Computed properties of Ag2Bi (P6/mmm)

This crystal was derived from In2Bi (P6/mmm) by replacing In by Ag.

How was it computed?
PBE: plane-wave DFT (VASP), gave the structure
PET-OMAD-S: machine-learned potential, relaxed for itself

Computing times, on virtual CPUs of a shared server
Method | k-points | One run
PBE (VASP) | 8×8×11 | 38 s on 1 CPU
LAK (VASP) | 8×8×11 | 1.9 min on 1 CPU
PET-OMAD-S | n/a | under 1 s on 1 CPU
One run is the wall time to compute the 3-atom cell from scratch, at fixed geometry with those k-points, plus any analysis of its bands, orbitals and charges, which differs between methods.

The density of states is a broadened average over interpolated bands, and can be 20% or more from the value at the Fermi level itself. In a related crystal, the density of states at E_F still moved on a denser k-mesh. The Fermi velocity is from interpolated bands, which at times puts it 10 to 20% too low.

What does the calculation predict?
Property | PBE | PET-OMAD-S
Formation energy (eV/atom) | 0.138 | 0.130
Volume per atom (Å³) | 22.78 | 21.31
Bulk modulus (GPa) | n/a | 81
Density of states at E_F (states/eV per atom) | 0.41 | n/a
Highest phonon at Γ (cm⁻¹) | 120 | 156
Mean Fermi velocity (10⁵ m/s) | 8.5 | n/a

It has no band gap in PBE, and the states at the Fermi level are mainly Bi p and Ag d.

What is known of its stability?
At 0 K, PBE finds no imaginary vibration at the zone centre, though PET-OMAD-S finds a vibration that is very soft or unstable. In PBE it is unstable against its elements.

Where are the atoms?
data_Ag2Bi
_symmetry_space_group_name_H-M 'P6/mmm'
_symmetry_Int_Tables_number 191
_cell_length_a 4.94
_cell_length_b 4.94
_cell_length_c 3.232
_cell_angle_alpha 90
_cell_angle_beta 90
_cell_angle_gamma 120
loop_
_atom_site_label
_atom_site_fract_x
_atom_site_fract_y
_atom_site_fract_z
Ag1 0.3333 0.6667 0.5
Bi1 0 0 0